Relaxed structures: Li2MgAg4Zn

Films of Li2MgAg4Zn with (10-10) faces were cut to different thicknesses. Each has the bulk's composition, and bare surfaces. Indices refer to the conventional cell of the ordered crystal (R-3m). On the cubic axes of the simpler crystal in which Mg and Zn aren't told apart, (10-10) is of the type {211}. The in-plane lattice was held at the bulk's, and all atoms relaxed.

The (10-10) surface of Li2MgAg4Zn (R-3m), 3.9 Å film, relaxed in PBE:
24
Lattice="22.2987 -0.0003 0 -0.0014 4.5466 0 0 0 15.6268" pbc="T T F"
Li 1.996 2.273 6.06
Li 13.056 2.274 6.244
Mg 18.647 2.273 6.208
Ag 21.459 2.274 6.341
Zn 7.645 2.274 6.761
Ag 10.331 2.273 6.83
Ag 15.976 2.273 6.896
Ag 5.002 2.273 7.009
Ag 0.862 0 7.557
Li 20.434 0 7.664
Mg 3.717 0 7.813
Zn 14.866 0 7.813
Ag 17.636 0 7.772
Ag 12.096 0 7.855
Li 9.299 0 7.963
Ag 6.571 0 8.07
Ag 2.431 2.273 8.618
Ag 13.755 2.273 8.73
Ag 19.4 2.273 8.797
Zn 22.086 2.273 8.866
Ag 8.272 2.273 9.286
Mg 11.084 2.273 9.419
Li 16.675 2.272 9.383
Li 5.436 2.273 9.566

The (10-10) surface of Li2MgAg4Zn (R-3m), 5.3 Å film, relaxed in PBE:
32
Lattice="22.2987 -0.0003 0 -0.0014 4.5466 0 0 0 16.9394" pbc="T T F"
Li 1.884 2.273 6.536
Li 13.033 2.273 6.511
Mg 18.666 2.273 6.619
Ag 10.266 2.274 6.736
Ag 4.879 2.274 6.762
Zn 7.598 2.274 6.777
Ag 15.843 2.273 6.808
Ag 21.472 2.273 6.894
Ag 6.415 0.001 7.522
Mg 3.574 0 7.617
Li 9.124 0 7.582
Zn 14.566 0 7.558
Ag 17.402 0 7.597
Li 20.255 0 7.642
Ag 11.901 0 7.734
Ag 0.803 0 7.818
Ag 14.063 2.273 9.122
Ag 2.965 2.273 9.205
Mg 11.292 2.273 9.323
Li 16.91 2.273 9.298
Ag 19.763 2.273 9.342
Zn 0.301 2.273 9.382
Li 5.742 2.273 9.357
Ag 8.452 2.272 9.418
Ag 15.691 4.546 10.046
Ag 21.322 0 10.131
Ag 4.599 4.546 10.203
Zn 7.267 4.545 10.163
Ag 9.986 4.546 10.178
Mg 18.499 -0.001 10.32
Li 1.833 0 10.428
Li 12.982 0 10.404

The (10-10) surface of Li2MgAg4Zn (R-3m), 6.6 Å film, relaxed in PBE:
40
Lattice="22.2987 -0.0003 0 -0.0014 4.5466 0 0 0 18.2519" pbc="T T F"
Li 13.071 2.273 6.201
Li 1.983 2.273 6.42
Mg 18.722 2.274 6.504
Ag 10.291 2.273 6.597
Ag 15.938 2.274 6.623
Ag 4.979 2.273 6.737
Ag 21.501 2.274 6.656
Zn 7.647 2.273 6.968
Zn 14.797 0 7.543
Ag 12.089 0 7.635
Ag 17.53 0 7.687
Ag 0.916 0 7.833
Mg 3.746 0 7.772
Li 20.43 0 7.773
Ag 6.555 0 7.942
Li 9.297 0 7.874
Ag 13.911 2.274 8.721
Ag 2.718 2.273 9.04
Li 16.736 2.273 9.048
Zn 0 2.273 9.126
Mg 11.149 2.273 9.126
Li 5.562 2.273 9.204
Ag 19.581 2.273 9.212
Ag 8.388 2.273 9.531
Ag 15.745 0 10.31
Li 13.003 0 10.378
Ag 21.384 -0.001 10.419
Mg 18.554 0 10.48
Li 1.869 4.546 10.479
Ag 10.211 0 10.617
Ag 4.769 4.546 10.565
Zn 7.501 4.546 10.709
Zn 14.652 2.273 11.283
Ag 17.32 2.273 11.515
Ag 0.797 2.272 11.596
Ag 6.36 2.272 11.629
Mg 3.577 2.272 11.748
Ag 12.008 2.273 11.655
Li 20.315 2.273 11.832
Li 9.228 2.273 12.051
